Relaxed structures: Cr3Ge

A uniaxial stress strained Cr3Ge along [110]. Positive strain is tensile. The atoms and the rest of the lattice relaxed, so that the only stress is the imposed one.

Cr3Ge (Pm-3n), relaxed in PBE (VASP):
{"group": "Pm-3n", "cell": {"a": 4.577}, "sites": [["Cr", "6c", 0, 0.5, 0.25], ["Ge", "2a", 0, 0, 0]]}

Cr3Ge (Pm-3n), -1% uniaxial strain along [110], relaxed in PBEsol (our DFT code):
{"group": "Cccm", "cell": {"a": 6.34, "b": 6.426, "c": 4.538}, "sites": [["Cr", "4b", 0, 0.5, 0.25], ["Cr", "8l", 0.1254, 0.1247, 0.5], ["Ge", "4e", 0.25, 0.25, 0]]}

Cr3Ge (Pm-3n), -1% uniaxial strain along [110], relaxed in PBE (VASP):
{"group": "Cccm", "cell": {"a": 6.407, "b": 6.493, "c": 4.587}, "sites": [["Cr", "4b", 0, 0.5, 0.25], ["Cr", "8l", 0.1255, 0.1248, 0.5], ["Ge", "4e", 0.25, 0.25, 0]]}

Cr3Ge (Pm-3n), -1% uniaxial strain along [110], relaxed in r2SCAN (our DFT code):
{"group": "Cccm", "cell": {"a": 6.365, "b": 6.451, "c": 4.555}, "sites": [["Cr", "4b", 0, 0.5, 0.25], ["Cr", "8l", 0.1254, 0.1248, 0.5], ["Ge", "4e", 0.25, 0.25, 0]]}

Cr3Ge (Pm-3n), -2% uniaxial strain along [110], relaxed in PBEsol (our DFT code):
{"group": "Cccm", "cell": {"a": 6.276, "b": 6.448, "c": 4.547}, "sites": [["Cr", "4b", 0, 0.5, 0.25], ["Cr", "8l", 0.1258, 0.1245, 0.5], ["Ge", "4e", 0.25, 0.25, 0]]}

Cr3Ge (Pm-3n), -2% uniaxial strain along [110], relaxed in PBE (VASP):
{"group": "Cccm", "cell": {"a": 6.343, "b": 6.515, "c": 4.597}, "sites": [["Cr", "4b", 0, 0.5, 0.25], ["Cr", "8l", 0.1259, 0.1246, 0.5], ["Ge", "4e", 0.25, 0.25, 0]]}

Cr3Ge (Pm-3n), -2% uniaxial strain along [110], relaxed in r2SCAN (our DFT code):
{"group": "Cccm", "cell": {"a": 6.301, "b": 6.474, "c": 4.564}, "sites": [["Cr", "4b", 0, 0.5, 0.25], ["Cr", "8l", 0.1259, 0.1245, 0.5], ["Ge", "4e", 0.25, 0.25, 0]]}

Cr3Ge (Pm-3n), -3% uniaxial strain along [110], relaxed in PBEsol (our DFT code):
{"group": "Cccm", "cell": {"a": 6.212, "b": 6.471, "c": 4.557}, "sites": [["Cr", "4b", 0, 0.5, 0.25], ["Cr", "8l", 0.1262, 0.1241, 0.5], ["Ge", "4e", 0.25, 0.25, 0]]}

Cr3Ge (Pm-3n), -3% uniaxial strain along [110], relaxed in PBE (VASP):
{"group": "Cccm", "cell": {"a": 6.278, "b": 6.538, "c": 4.608}, "sites": [["Cr", "4b", 0, 0.5, 0.25], ["Cr", "8l", 0.1263, 0.1243, 0.5], ["Ge", "4e", 0.25, 0.25, 0]]}

Cr3Ge (Pm-3n), -3% uniaxial strain along [110], relaxed in r2SCAN (our DFT code):
{"group": "Cccm", "cell": {"a": 6.237, "b": 6.497, "c": 4.573}, "sites": [["Cr", "4b", 0, 0.5, 0.25], ["Cr", "8l", 0.1263, 0.1242, 0.5], ["Ge", "4e", 0.25, 0.25, 0]]}

Cr3Ge (Pm-3n), -3% uniaxial strain along [110], other dimensions held, relaxed in PBEsol (our DFT code):
{"group": "Cccm", "cell": {"a": 6.212, "b": 6.404, "c": 4.528}, "sites": [["Cr", "4b", 0, 0.5, 0.25], ["Cr", "8l", 0.1259, 0.1244, 0.5], ["Ge", "4e", 0.25, 0.25, 0]]}

Cr3Ge (Pm-3n), -3% uniaxial strain along [110], other dimensions held, relaxed in PBE (VASP):
{"group": "Cccm", "cell": {"a": 6.278, "b": 6.472, "c": 4.577}, "sites": [["Cr", "4b", 0, 0.5, 0.25], ["Cr", "8l", 0.1261, 0.1246, 0.5], ["Ge", "4e", 0.25, 0.25, 0]]}

Cr3Ge (Pm-3n), -3% uniaxial strain along [110], other dimensions held, relaxed in r2SCAN (our DFT code):
{"group": "Cccm", "cell": {"a": 6.237, "b": 6.43, "c": 4.546}, "sites": [["Cr", "4b", 0, 0.5, 0.25], ["Cr", "8l", 0.126, 0.1245, 0.5], ["Ge", "4e", 0.25, 0.25, 0]]}
